Relaxed structures: ZnTiO3

A uniaxial stress strained ZnTiO3 along [010]. Positive strain is tensile. Indices refer to the conventional cell of the ordered crystal (Cmc21). The atoms and the rest of the lattice relaxed, so that the only stress is the imposed one.

ZnTiO3 (Cmc21), relaxed in optB86b-vdW (VASP):
{"group": "Cmc2_1", "cell": {"a": 3.033, "b": 13.705, "c": 5.14}, "sites": [["O", "4a", 0, 0.0957, 0.649], ["O", "4a", 0, 0.2468, 0.3424], ["O", "4a", 0, 0.4172, 0.7178], ["Ti", "4a", 0, 0.3259, 0.9826], ["Zn", "4a", 0, 0.0469, 0.9997]]}

ZnTiO3 (Cmc21), -1.5% uniaxial strain along [010], relaxed in r2SCAN (our DFT code):
{"group": "Cmc2_1", "cell": {"a": 3.026, "b": 13.499, "c": 5.121}, "sites": [["O", "4a", 0, 0.0956, 0.6495], ["O", "4a", 0, 0.2466, 0.3413], ["O", "4a", 0, 0.4182, 0.7181], ["Ti", "4a", 0, 0.3264, 0.9822], ["Zn", "4a", 0, 0.0473, 0.0002]]}

ZnTiO3 (Cmc21), -1.5% uniaxial strain along [010], relaxed in PBEsol (our DFT code):
{"group": "Cmc2_1", "cell": {"a": 3.017, "b": 13.451, "c": 5.119}, "sites": [["O", "4a", 0, 0.0951, 0.6489], ["O", "4a", 0, 0.2474, 0.344], ["O", "4a", 0, 0.4168, 0.7164], ["Ti", "4a", 0, 0.3259, 0.9825], ["Zn", "4a", 0, 0.0476, 0.9996]]}

ZnTiO3 (Cmc21), -1.5% uniaxial strain along [010], relaxed in optB86b-vdW (VASP):
{"group": "Cmc2_1", "cell": {"a": 3.038, "b": 13.502, "c": 5.168}, "sites": [["O", "4a", 0, 0.095, 0.6475], ["O", "4a", 0, 0.2484, 0.3449], ["O", "4a", 0, 0.4164, 0.717], ["Ti", "4a", 0, 0.3255, 0.9832], ["Zn", "4a", 0, 0.0487, 0.9988]]}

ZnTiO3 (Cmc21), +1.5% uniaxial strain along [010], relaxed in r2SCAN (our DFT code):
{"group": "Cmc2_1", "cell": {"a": 3.014, "b": 13.91, "c": 5.066}, "sites": [["O", "4a", 0, 0.0974, 0.6534], ["O", "4a", 0, 0.243, 0.3349], ["O", "4a", 0, 0.4206, 0.7209], ["Ti", "4a", 0, 0.3272, 0.9807], ["Zn", "4a", 0, 0.0438, 0.0015]]}

ZnTiO3 (Cmc21), +1.5% uniaxial strain along [010], relaxed in PBEsol (our DFT code):
{"group": "Cmc2_1", "cell": {"a": 3.006, "b": 13.861, "c": 5.063}, "sites": [["O", "4a", 0, 0.0966, 0.8477], ["O", "4a", 0, 0.2439, 0.1615], ["O", "4a", 0, 0.4188, 0.7815], ["Ti", "4a", 0, 0.3268, 0.519], ["Zn", "4a", 0, 0.0441, 0.4989]]}

ZnTiO3 (Cmc21), +1.5% uniaxial strain along [010], relaxed in optB86b-vdW (VASP):
{"group": "Cmc2_1", "cell": {"a": 3.027, "b": 13.913, "c": 5.112}, "sites": [["O", "4a", 0, 0.0965, 0.6507], ["O", "4a", 0, 0.245, 0.3394], ["O", "4a", 0, 0.4183, 0.7189], ["Ti", "4a", 0, 0.3263, 0.9819], ["Zn", "4a", 0, 0.0453, 0.0005]]}

ZnTiO3 (Cmc21), +3% uniaxial strain along [010], relaxed in r2SCAN (our DFT code) (doubtful: two programs disagree under PBEsol):
{"group": "Cmc2_1", "cell": {"a": 3.005, "b": 14.116, "c": 5.036}, "sites": [["O", "4a", 0, 0.0993, 0.6568], ["O", "4a", 0, 0.2405, 0.3281], ["O", "4a", 0, 0.4235, 0.725], ["Ti", "4a", 0, 0.3278, 0.9798], ["Zn", "4a", 0, 0.0418, 0.0016]]}

ZnTiO3 (Cmc21), +3% uniaxial strain along [010], relaxed in PBEsol (our DFT code) (doubtful: two programs disagree under PBEsol):
{"group": "Cmc2_1", "cell": {"a": 2.999, "b": 14.065, "c": 5.036}, "sites": [["O", "4a", 0, 0.0979, 0.6547], ["O", "4a", 0, 0.2419, 0.334], ["O", "4a", 0, 0.4207, 0.7209], ["Ti", "4a", 0, 0.3273, 0.9802], ["Zn", "4a", 0, 0.0423, 0.0015]]}

ZnTiO3 (Cmc21), +3% uniaxial strain along [010], relaxed in optB86b-vdW (VASP):
{"group": "Cmc2_1", "cell": {"a": 3.021, "b": 14.118, "c": 5.084}, "sites": [["O", "4a", 0, 0.0978, 0.6532], ["O", "4a", 0, 0.243, 0.3351], ["O", "4a", 0, 0.4201, 0.7213], ["Ti", "4a", 0, 0.3269, 0.981], ["Zn", "4a", 0, 0.0434, 0.0009]]}

ZnTiO3 (Cmc21), +3% uniaxial strain along [010], other dimensions held, relaxed in r2SCAN (our DFT code):
{"group": "Cmc2_1", "cell": {"a": 3.021, "b": 14.116, "c": 5.093}, "sites": [["O", "4a", 0, 0.0967, 0.6539], ["O", "4a", 0, 0.2411, 0.3374], ["O", "4a", 0, 0.42, 0.7198], ["Ti", "4a", 0, 0.3282, 0.9785], ["Zn", "4a", 0, 0.0438, 0.0018]]}

ZnTiO3 (Cmc21), +3% uniaxial strain along [010], other dimensions held, relaxed in PBEsol (our DFT code):
{"group": "Cmc2_1", "cell": {"a": 3.012, "b": 14.065, "c": 5.091}, "sites": [["O", "4a", 0, 0.096, 0.653], ["O", "4a", 0, 0.2419, 0.3406], ["O", "4a", 0, 0.4183, 0.7176], ["Ti", "4a", 0, 0.3278, 0.9788], ["Zn", "4a", 0, 0.0439, 0.0015]]}

ZnTiO3 (Cmc21), +3% uniaxial strain along [010], other dimensions held, relaxed in optB86b-vdW (VASP):
{"group": "Cmc2_1", "cell": {"a": 3.033, "b": 14.118, "c": 5.14}, "sites": [["O", "4a", 0, 0.096, 0.6514], ["O", "4a", 0, 0.2431, 0.3414], ["O", "4a", 0, 0.4177, 0.7181], ["Ti", "4a", 0, 0.3273, 0.9798], ["Zn", "4a", 0, 0.0451, 0.0007]]}
